Relaxed structures: Ne

Biaxial strain was applied to pure Ne in the (001) plane. Positive strain is tensile. The atoms and the rest of the lattice relaxed, so that the only stress is the imposed one.

Ne (Im-3m), unstable to distortion according to a learned potential, relaxed in LDA (GPAW):
{"group": "Im-3m", "cell": {"a": 3.04}, "sites": [["Ne", "2a", 0, 0, 0]]}

Ne (Im-3m), +1% biaxial strain in the (001) plane, relaxed in HSE06+D3 (VASP) (doubtful: two programs disagree under rVV10):
{"group": "I4/mmm", "cell": {"a": 3.343, "c": 3.243}, "sites": [["Ne", "2a", 0, 0, 0]]}

Ne (Im-3m), +1% biaxial strain in the (001) plane, relaxed in rVV10 (VASP) (doubtful: two programs disagree under rVV10):
{"group": "I4/mmm", "cell": {"a": 3.266, "c": 3.169}, "sites": [["Ne", "2a", 0, 0, 0]]}

Ne (Im-3m), +1% biaxial strain in the (001) plane, relaxed in r2SCAN+D3(BJ) (our DFT code) (doubtful: two programs disagree under rVV10):
{"group": "I4/mmm", "cell": {"a": 3.315, "c": 3.209}, "sites": [["Ne", "2a", 0, 0, 0]]}

Ne (Im-3m), +1% biaxial strain in the (001) plane, relaxed in LDA (GPAW):
{"group": "I4/mmm", "cell": {"a": 3.07, "c": 2.97}, "sites": [["Ne", "2a", 0, 0, 0]]}

Ne (Im-3m), +2% biaxial strain in the (001) plane, relaxed in HSE06+D3 (VASP) (doubtful: two programs disagree under rVV10):
{"group": "I4/mmm", "cell": {"a": 3.376, "c": 3.173}, "sites": [["Ne", "2a", 0, 0, 0]]}

Ne (Im-3m), +2% biaxial strain in the (001) plane, relaxed in rVV10 (VASP) (doubtful: two programs disagree under rVV10):
{"group": "I4/mmm", "cell": {"a": 3.299, "c": 3.11}, "sites": [["Ne", "2a", 0, 0, 0]]}

Ne (Im-3m), +2% biaxial strain in the (001) plane, relaxed in r2SCAN+D3(BJ) (our DFT code) (doubtful: two programs disagree under rVV10):
{"group": "I4/mmm", "cell": {"a": 3.348, "c": 3.134}, "sites": [["Ne", "2a", 0, 0, 0]]}

Ne (Im-3m), +2% biaxial strain in the (001) plane, relaxed in LDA (GPAW):
{"group": "I4/mmm", "cell": {"a": 3.101, "c": 2.906}, "sites": [["Ne", "2a", 0, 0, 0]]}

Ne (Im-3m), +3% biaxial strain in the (001) plane, relaxed in HSE06+D3 (VASP) (doubtful: two programs disagree under rVV10):
{"group": "I4/mmm", "cell": {"a": 3.409, "c": 3.122}, "sites": [["Ne", "2a", 0, 0, 0]]}

Ne (Im-3m), +3% biaxial strain in the (001) plane, relaxed in rVV10 (VASP) (doubtful: two programs disagree under rVV10):
{"group": "I4/mmm", "cell": {"a": 3.331, "c": 3.058}, "sites": [["Ne", "2a", 0, 0, 0]]}

Ne (Im-3m), +3% biaxial strain in the (001) plane, relaxed in r2SCAN+D3(BJ) (our DFT code) (doubtful: two programs disagree under rVV10):
{"group": "I4/mmm", "cell": {"a": 3.381, "c": 3.079}, "sites": [["Ne", "2a", 0, 0, 0]]}

Ne (Im-3m), +3% biaxial strain in the (001) plane, relaxed in LDA (GPAW):
{"group": "I4/mmm", "cell": {"a": 3.131, "c": 2.857}, "sites": [["Ne", "2a", 0, 0, 0]]}

Ne (Im-3m), +3% biaxial strain in the (001) plane, other dimensions held, relaxed in HSE06+D3 (VASP) (doubtful: two programs disagree under rVV10):
{"group": "I4/mmm", "cell": {"a": 3.409, "c": 3.31}, "sites": [["Ne", "2a", 0, 0, 0]]}

Ne (Im-3m), +3% biaxial strain in the (001) plane, other dimensions held, relaxed in rVV10 (VASP) (doubtful: two programs disagree under rVV10):
{"group": "I4/mmm", "cell": {"a": 3.331, "c": 3.234}, "sites": [["Ne", "2a", 0, 0, 0]]}

Ne (Im-3m), +3% biaxial strain in the (001) plane, other dimensions held, relaxed in r2SCAN+D3(BJ) (our DFT code) (doubtful: two programs disagree under rVV10):
{"group": "I4/mmm", "cell": {"a": 3.381, "c": 3.283}, "sites": [["Ne", "2a", 0, 0, 0]]}

Ne (Im-3m), +3% biaxial strain in the (001) plane, other dimensions held, relaxed in LDA (GPAW):
{"group": "I4/mmm", "cell": {"a": 3.131, "c": 3.04}, "sites": [["Ne", "2a", 0, 0, 0]]}
